Crystal record: CrW2N3 (R32)

This crystal was modelled from WN (P-6m2) by replacing 33.3% of the W by Mo in an ordered pattern, then replacing Mo by Cr.

How was it computed?
VASP relaxed the cell in PBEsol, with PBE PAW potentials (N, Cr_pv, W_sv), a 520 eV cutoff, Gaussian smearing of 0.1 eV. That geometry also served for all-electron LDA (FLEUR). A copy was also relaxed with the machine-learned potential SevenNet-l3i5.

Computing times, on virtual CPUs of a shared server
Method | k-points | One run
PBEsol (VASP) | 9×9×9 | not given
LDA (FLEUR) | 9×9×9 | 6.6 min on 8 CPUs
SevenNet-l3i5 | n/a | 1 s on 1 CPU
One run is the wall time to compute the 6-atom cell from scratch, at fixed geometry with those k-points, plus any analysis of its bands, orbitals and charges, which differs between methods.

Bulk CrW2N3 was computed with parallel spins. At its relaxed geometry under PBEsol, the lower of two antiparallel starts ends within 15 meV per magnetic atom, so the true order is left open.

Where are the atoms?
The crystal is trigonal (R32). Its primitive cell in POSCAR format:
CrW2N3
1.0
2.8134 0 2.7705
-1.4067 2.4365 2.7705
-1.4067 -2.4365 2.7705
N Cr W
3 1 2
Direct
0.3323 0.001 0.6667
0.001 0.6667 0.3323
0.6667 0.3323 0.001
0.1667 0.1667 0.1667
0.8359 0.8359 0.8359
0.4974 0.4974 0.4974

What does the calculation predict?
Property | Method and value
Formation energy (eV/atom) | PBEsol gives −0.495, SevenNet-l3i5 gives −0.284
Spin moment per atom (μB) | PBEsol gives 0.26, LDA gives 0.13
Volume per atom (Å³) | PBEsol gives 9.50, SevenNet-l3i5 gives 9.76
Bulk modulus (GPa) | SevenNet-l3i5 gives 345

It has no band gap in PBEsol, and the states at the Fermi level are mainly Cr d and W d. Local-orbital PBEsol in the program CP2K has no result, as it didn't converge within the allowed steps.

What is known of its stability?
At 0 K, SevenNet-l3i5 finds it unstable, with imaginary vibration at the zone centre (down to 144i cm⁻¹).